Relaxed structures: Mo4S3Se5

The amount of P in Mo4S3Se5 was varied, by putting it in place of one Se atom (site 5 of 5) in cells of 36 and 12 atoms. In each cell the atoms and the lattice relaxed.

Mo4S3Se5 (P3m1), relaxed in LDA (CP2K):
{"group": "P3m1", "cell": {"a": 3.211, "c": 25.001}, "sites": [["Mo", "1a", 0, 0, 0.3741], ["Mo", "1a", 0, 0, 0.8802], ["Mo", "1c", "2/3", "1/3", 0.1275], ["Mo", "1c", "2/3", "1/3", 0.6206], ["S", "1a", 0, 0, 0.1881], ["S", "1a", 0, 0, 0.5599], ["S", "1c", "2/3", "1/3", 0.9408], ["Se", "1a", 0, 0, 0.0598], ["Se", "1a", 0, 0, 0.6882], ["Se", "1c", "2/3", "1/3", 0.3069], ["Se", "1c", "2/3", "1/3", 0.4413], ["Se", "1c", "2/3", "1/3", 0.8125]]}

P substituting for Se (site 5 of 5) in Mo4S3Se5 (P3m1), 6.67% P, relaxed in r2SCAN+D3(BJ) (VASP):
{"group": "P31m", "cell": {"a": 5.637, "c": 25.113}, "sites": [["Mo", "1a", 0, 0, 0.3765], ["Mo", "1a", 0, 0, 0.8742], ["Mo", "2b", "1/3", "2/3", 0.3762], ["Mo", "2b", "1/3", "2/3", 0.8741], ["Mo", "3c", 0, 0.6667, 0.6254], ["Mo", "3c", 0, 0.6723, 0.1224], ["P", "1a", 0, 0, 0.1845], ["S", "1a", 0, 0, 0.0612], ["S", "2b", "1/3", "2/3", 0.0631], ["S", "3c", 0, 0.6663, 0.4364], ["S", "3c", 0, 0.6667, 0.8141], ["Se", "1a", 0, 0, 0.5588], ["Se", "1a", 0, 0, 0.692], ["Se", "2b", "1/3", "2/3", 0.189], ["Se", "2b", "1/3", "2/3", 0.5588], ["Se", "2b", "1/3", "2/3", 0.692], ["Se", "3c", 0, 0.6665, 0.9413], ["Se", "3c", 0, 0.6681, 0.3091]]}

P substituting for Se (site 5 of 5) in Mo4S3Se5 (P3m1), 6.67% P, relaxed in rev-vdW-DF2 (VASP):
{"group": "P31m", "cell": {"a": 5.637, "c": 25.122}, "sites": [["Mo", "1a", 0, 0, 0.3763], ["Mo", "1a", 0, 0, 0.8742], ["Mo", "2b", "1/3", "2/3", 0.376], ["Mo", "2b", "1/3", "2/3", 0.8742], ["Mo", "3c", 0, 0.6667, 0.6254], ["Mo", "3c", 0, 0.6719, 0.1225], ["P", "1a", 0, 0, 0.1855], ["S", "1a", 0, 0, 0.0609], ["S", "2b", "1/3", "2/3", 0.0626], ["S", "3c", 0, 0.6662, 0.4367], ["S", "3c", 0, 0.6668, 0.8137], ["Se", "1a", 0, 0, 0.558], ["Se", "1a", 0, 0, 0.6928], ["Se", "2b", "1/3", "2/3", 0.1899], ["Se", "2b", "1/3", "2/3", 0.558], ["Se", "2b", "1/3", "2/3", 0.6928], ["Se", "3c", 0, 0.6664, 0.9422], ["Se", "3c", 0, 0.6684, 0.3081]]}

P substituting for Se (site 5 of 5) in Mo4S3Se5 (P3m1), 6.67% P, relaxed in LDA (CP2K):
{"group": "P31m", "cell": {"a": 5.569, "c": 24.572}, "sites": [["Mo", "1a", 0, 0, 0.3766], ["Mo", "1a", 0, 0, 0.874], ["Mo", "2b", "1/3", "2/3", 0.3762], ["Mo", "2b", "1/3", "2/3", 0.8739], ["Mo", "3c", 0, 0.6667, 0.6255], ["Mo", "3c", 0, 0.6719, 0.1223], ["P", "1a", 0, 0, 0.1862], ["S", "1a", 0, 0, 0.0599], ["S", "2b", "1/3", "2/3", 0.0617], ["S", "3c", 0, 0.6661, 0.4378], ["S", "3c", 0, 0.6668, 0.8127], ["Se", "1a", 0, 0, 0.5572], ["Se", "1a", 0, 0, 0.6937], ["Se", "2b", "1/3", "2/3", 0.1905], ["Se", "2b", "1/3", "2/3", 0.5572], ["Se", "2b", "1/3", "2/3", 0.6937], ["Se", "3c", 0, 0.6664, 0.9429], ["Se", "3c", 0, 0.6688, 0.3074]]}

P substituting for Se (site 5 of 5) in Mo4S3Se5 (P3m1), 20% P, spin-polarized, relaxed in r2SCAN+D3(BJ) (VASP):
12
Lattice="3.2495 0 0 -1.6248 2.8142 0 0 0 24.8918" pbc="T T T"
Se 0 0 1.407
Mo 1.625 0.938 3.096
S 0 0 4.605
Se 1.625 0.938 7.677
Mo 0 0 9.351
Se 1.625 0.938 11.025
S 0 0 14.098
Mo 1.625 0.938 15.608
Se 0 0 17.299
P 1.625 0.938 20.206
Mo 0 0 21.715
S 1.625 0.938 23.264

P substituting for Se (site 5 of 5) in Mo4S3Se5 (P3m1), 20% P, spin-polarized, relaxed in rev-vdW-DF2 (VASP):
12
Lattice="3.248 0 0 -1.624 2.8129 0 0 0 24.8915" pbc="T T T"
Se 0 0 1.379
Mo 1.624 0.938 3.09
S 0 0 4.613
Se 1.624 0.938 7.658
Mo 0 0 9.353
Se 1.624 0.938 11.049
S 0 0 14.092
Mo 1.624 0.938 15.615
Se 0 0 17.33
P 1.624 0.938 20.18
Mo 0 0 21.716
S 1.624 0.938 23.274

P substituting for Se (site 5 of 5) in Mo4S3Se5 (P3m1), 20% P, spin-polarized, relaxed in LDA (CP2K):
12
Lattice="3.2087 0 0 -1.6043 2.7788 0 0 0 24.2098" pbc="T T T"
Se 0 0 1.275
Mo 1.604 0.926 2.966
S 0 0 4.479
Se 1.604 0.926 7.43
Mo 0 0 9.11
Se 1.604 0.926 10.786
S 0 0 13.693
Mo 1.604 0.926 15.196
Se 0 0 16.903
P 1.604 0.926 19.6
Mo 0 0 21.152
S 1.604 0.926 22.668
